Crystal record: CsNaK2I4 (P2/m)

This crystal was built from CsRbK2Cl4 (P2/m) by replacing Cl by I, then replacing Rb by Na.

Our DFT code relaxed the cell in HSE06, with our DFT code's soft PAW datasets, plane waves to 420 eV, Gaussian smearing of 0.02 eV. A copy was also relaxed with r2SCAN (our DFT code) and the machine-learned potential SevenNet-l3i5.

Computing times, on virtual CPUs of a shared AMD EPYC server
Method | k-points | One run
HSE06 (our DFT code) | 3×5×3 | 83 s on 2 CPUs
r2SCAN (our DFT code) | 3×5×3 | 77 s on 1 CPU
r2SCAN+rVV10 (VASP) | 3×5×3 | not given
MS-PBEl (VASP) | 3×5×3 | not given
HISS (our DFT code) | 2×3×2 | 1.8 min on 1 CPU
HSE06+BSE (VASP) | 3×5×3 | not given
SevenNet-l3i5 | n/a | under 1 s on 1 CPU
One run is the wall time to compute the 8-atom cell from scratch, at fixed geometry with those k-points, plus any analysis of its bands, orbitals and charges, which differs between methods. Semilocal runs correct the energies, forces and stresses of HISS (our DFT code) for a coarse k-mesh, and a single run's time leaves them out. The time of a method with +BSE in its name includes its semilocal bands and screening, but not the run whose gap it borrows.

Spin-orbit coupling is left out of the properties listed below, though the crystal holds I. The formation energy's elemental references include the I2 molecule.

Property | Method and value
Band gap (eV) | HSE06 gives 4.52, r2SCAN gives 4.20
Formation energy (eV/atom) | HSE06 gives −1.617, r2SCAN gives −1.746, SevenNet-l3i5 gives −1.529
Volume per atom (Å³) | HSE06 gives 46.64, r2SCAN gives 45.92, SevenNet-l3i5 gives 47.23
Bulk modulus (GPa) | SevenNet-l3i5 gives 10
Harmonic-mean electron mass (m_e) | r2SCAN gives 0.350
Harmonic-mean hole mass (m_e) | r2SCAN gives 1.13

In HSE06 the gap is direct. LDA in the program GPAW disagrees on the volume per atom, giving 40.93 Å³. Local-orbital LDA in the program CP2K disagrees on the volume per atom, giving 41.40 Å³. Excitons were added by the Bethe-Salpeter equation (HSE06+BSE, in VASP), on PBEsol bands moved rigidly to the gap of HSE06. The equation's k-mesh and limited bands can put its refractive index 5% off, or 10% near the absorption edge. HSE06's gap is often 1 to 3 eV too narrow in a wide-gap crystal, and about 1 eV in a thin film, which puts the excitons too low by as much, and an index up to 15% too high. In HSE06+BSE, the mean refractive index at 589 nm is 1.97.

At 0 K, HSE06 finds no imaginary vibration at the zone centre, though PBEsol in our DFT code finds a vibration that is very soft or unstable.

The crystal is monoclinic, P2/m (No. 10), with a = 8.767 Å, b = 5.082 Å, c = 8.872 Å, β = 109.3°. Its sites are I 2m (0.245, 0, 0.730), 2n (0.254, 1/2, 0.279); K 1e (1/2, 1/2, 0), 1g (1/2, 0, 1/2); Na 1f (0, 1/2, 1/2); Cs 1a (0, 0, 0).